Relaxed structures: Al2Se3

In Al2Se3 at 2 GPa, every Se atom was replaced by S or Te. Each began in the structure of Al2Se3, and the atoms and the lattice relaxed at 2 GPa within its symmetry.

Al2Se3 (P61), at 2 GPa, relaxed in LDA (VASP):
{"group": "P6_1", "cell": {"a": 6.64, "c": 17.557}, "sites": [["Al", "6a", 0.0076, 0.6922, 0.4711], ["Al", "6a", 0.0132, 0.3418, 0.335], ["Se", "6a", 0.0298, 0.3625, 0.1202], ["Se", "6a", 0.0377, 0.3419, 0.4708], ["Se", "6a", 0.0659, 0.7193, 0.3241]]}

Al2S3 (P61), at 2 GPa, relaxed in LDA (VASP):
{"group": "P6_1", "cell": {"a": 6.336, "c": 16.659}, "sites": [["Al", "6a", 0.0045, 0.6954, 0.4715], ["Al", "6a", 0.0175, 0.3491, 0.3351], ["S", "6a", 0.0268, 0.3445, 0.4702], ["S", "6a", 0.0378, 0.3566, 0.1185], ["S", "6a", 0.0618, 0.7192, 0.326]]}

Al2Te3 (P61), at 2 GPa, relaxed in LDA (VASP):
{"group": "P6_1", "cell": {"a": 7.171, "c": 19.21}, "sites": [["Al", "6a", 0.013, 0.3338, 0.3363], ["Al", "6a", 0.0152, 0.6932, 0.4699], ["Te", "6a", 0.0223, 0.3614, 0.1209], ["Te", "6a", 0.052, 0.3443, 0.4718], ["Te", "6a", 0.0728, 0.7182, 0.3224]]}
